Relaxed structures: In2NAs

One point defect at a time was put into In2NAs: In vacancy (site 1 of 2); In vacancy (site 2 of 2). The perfect cell has 32 atoms. Its lattice was held, and the atoms relaxed.

In2NAs (Pmc21), relaxed in r2SCAN+SOC:
{"group": "Pmc2_1", "cell": {"a": 3.906, "b": 6.789, "c": 6.395}, "sites": [["As", "2b", 0.5, 0.1744, 0.1246], ["In", "2a", 0, 0.3706, 0.9607], ["In", "2b", 0.5, 0.2044, 0.5342], ["N", "2a", 0, 0.3451, 0.6205]]}

A neutral In vacancy (site 1 of 2) in In2NAs (Pmc21), 32-atom cell, relaxed in r2SCAN:
31
Lattice="0 6.7911 6.3969 0 -6.7911 6.3969 7.8151 0 -6.3969" pbc="T T T"
In 6.008 -1.379 -2.963
As 5.855 1.198 -2.411
In 3.927 -2.555 -0.304
In 7.796 4.236 -0.304
In 1.954 1.432 0.037
In 5.869 1.434 0.223
As 1.954 -1.152 0.725
N 3.894 2.384 0.71
As 5.873 -1.145 0.813
As 5.85 5.646 0.813
In 0.035 2.636 2.853
In 3.872 2.636 2.853
In 3.797 -4.267 2.977
In 5.715 -1.379 3.434
In 1.954 -1.32 3.352
N 0.113 -2.327 3.97
N 3.795 -2.327 3.97
As 1.954 1.246 4.015
As 5.867 1.198 3.986
N 7.322 -2.56 4.068
N 4.401 4.231 4.068
In 0.125 -2.433 6.145
In 3.783 -2.433 6.145
In 5.853 1.434 6.62
In 1.954 1.283 6.684
N 0.013 -4.407 7.107
N 0.014 2.353 7.192
N 3.893 2.353 7.192
As 1.954 -1.21 7.613
In 0.11 2.524 9.373
As 1.954 0.859 10.258

A neutral In vacancy (site 1 of 2) in In2NAs (Pmc21), 32-atom cell, relaxed in PBEsol:
31
Lattice="0 6.7832 6.3747 0 -6.7832 6.3747 7.7738 0 -6.3747" pbc="T T T"
In 5.977 -1.383 -2.95
As 5.837 1.192 -2.407
In 3.906 -2.558 -0.308
In 7.754 4.225 -0.308
In 1.943 1.435 0.011
In 5.837 1.442 0.223
As 1.943 -1.14 0.715
N 3.866 2.387 0.698
As 5.841 -1.136 0.807
As 5.819 5.647 0.807
In 0.045 2.63 2.836
In 3.842 2.63 2.836
In 3.77 -4.267 2.974
In 1.943 -1.324 3.33
In 5.683 -1.383 3.425
N 7.303 -2.55 4.042
N 0.117 -2.331 3.963
N 3.77 -2.331 3.963
As 1.943 1.229 4.011
As 5.824 1.192 3.968
N 4.357 4.233 4.042
In 0.145 -2.417 6.133
In 3.742 -2.417 6.133
In 5.824 1.442 6.597
In 1.943 1.283 6.673
N 0.021 -4.396 7.073
N 0.015 2.356 7.172
N 3.872 2.356 7.172
As 1.943 -1.189 7.66
In 0.117 2.516 9.348
As 1.943 0.805 10.19

A neutral In vacancy (site 1 of 2) in In2NAs (Pmc21), 32-atom cell, relaxed in r2SCAN+SOC:
31
Lattice="0 6.7892 6.3948 0 -6.7892 6.3948 7.8127 0 -6.3948" pbc="T T T"
In 6.008 -1.376 -2.962
As 5.849 1.2 -2.41
In 3.925 -2.557 -0.307
In 7.794 4.232 -0.307
In 1.953 1.432 0.037
In 5.867 1.433 0.223
As 1.953 -1.152 0.726
N 3.893 2.382 0.711
As 5.869 -1.146 0.813
As 5.85 5.644 0.813
In 0.035 2.635 2.852
In 3.871 2.635 2.852
In 3.794 -4.264 2.975
In 5.711 -1.376 3.433
In 1.953 -1.316 3.353
N 0.114 -2.325 3.969
N 3.792 -2.325 3.969
As 1.953 1.247 4.013
As 5.87 1.2 3.985
N 7.316 -2.559 4.066
N 4.403 4.23 4.066
In 0.124 -2.434 6.144
In 3.782 -2.434 6.144
In 5.852 1.433 6.618
In 1.953 1.279 6.681
N 0.013 -4.408 7.106
N 0.014 2.351 7.189
N 3.892 2.351 7.189
As 1.953 -1.212 7.613
In 0.112 2.525 9.37
As 1.953 0.859 10.254

A neutral In vacancy (site 2 of 2) in In2NAs (Pmc21), 32-atom cell, relaxed in r2SCAN:
31
Lattice="0 6.7911 6.3969 0 -6.7911 6.3969 7.8151 0 -6.3969" pbc="T T T"
In 5.898 -1.34 -2.897
As 6.483 1.293 -2.434
In 3.912 -2.563 -0.281
In 1.907 1.343 0.161
In 5.91 1.395 0.215
N 3.884 2.306 0.725
As 5.874 -1.192 0.805
As 2.018 -1.187 0.883
As 5.797 5.605 0.883
In 4.123 -4.224 2.881
In 3.692 2.567 2.881
In 5.952 -1.422 3.455
In 1.917 -1.34 3.5
As 2.165 -5.614 3.924
As 5.65 1.177 3.924
N 0 -2.377 3.976
N 3.946 -2.333 3.964
As 1.332 1.293 3.963
N 3.869 4.458 3.964
In 0 -2.61 6.148
In 3.903 -2.563 6.115
In 0 4.291 6.243
In 5.909 1.343 6.558
In 1.905 1.395 6.612
N 0 -4.568 6.866
N 3.931 2.306 7.122
As 1.941 -1.192 7.202
N 0 2.359 7.27
In 0 2.462 9.438
In 1.863 -1.422 9.852
N 0 -2.16 10.564

A neutral In vacancy (site 2 of 2) in In2NAs (Pmc21), 32-atom cell, relaxed in PBEsol:
31
Lattice="0 6.7832 6.3747 0 -6.7832 6.3747 7.7738 0 -6.3747" pbc="T T T"
In 5.865 -1.331 -2.875
As 6.447 1.304 -2.439
In 3.895 -2.563 -0.284
In 1.893 1.348 0.163
In 5.876 1.405 0.203
N 3.862 2.305 0.719
As 5.845 -1.176 0.803
As 2.012 -1.176 0.883
As 5.762 5.607 0.883
In 4.1 -4.222 2.871
In 3.674 2.562 2.871
In 5.925 -1.436 3.446
In 1.909 -1.331 3.499
As 2.148 -5.623 3.911
N 3.921 -2.332 3.946
As 5.625 1.16 3.911
As 1.326 1.304 3.936
N 3.853 4.451 3.946
N 0 -2.375 3.962
In 0 -2.613 6.127
In 3.878 -2.563 6.091
In 0 4.287 6.22
In 5.881 1.348 6.538
In 1.898 1.405 6.577
N 0 -4.55 6.895
N 3.911 2.305 7.094
As 1.929 -1.176 7.178
N 0 2.361 7.241
In 0 2.463 9.401
In 1.849 -1.436 9.821
N 0 -2.227 10.509

A neutral In vacancy (site 2 of 2) in In2NAs (Pmc21), 32-atom cell, relaxed in r2SCAN+SOC:
31
Lattice="0 6.7892 6.3948 0 -6.7892 6.3948 7.8127 0 -6.3948" pbc="T T T"
In 5.896 -1.34 -2.896
As 6.48 1.292 -2.433
In 3.911 -2.561 -0.281
In 1.906 1.343 0.161
In 5.908 1.396 0.214
N 3.882 2.306 0.724
As 5.872 -1.19 0.805
As 2.017 -1.185 0.882
As 5.796 5.604 0.882
In 4.122 -4.223 2.88
In 3.691 2.566 2.88
In 5.952 -1.424 3.454
In 1.916 -1.34 3.499
As 2.165 -5.614 3.923
As 5.648 1.175 3.923
N 0 -2.377 3.974
N 3.944 -2.332 3.963
As 1.332 1.292 3.962
N 3.868 4.457 3.963
In 0 -2.608 6.146
In 3.902 -2.561 6.114
In 0 4.29 6.241
In 5.907 1.343 6.556
In 1.905 1.396 6.609
N 0 -4.565 6.863
N 3.93 2.306 7.118
As 1.941 -1.19 7.2
N 0 2.358 7.268
In 0 2.46 9.436
In 1.861 -1.424 9.849
N 0 -2.164 10.559
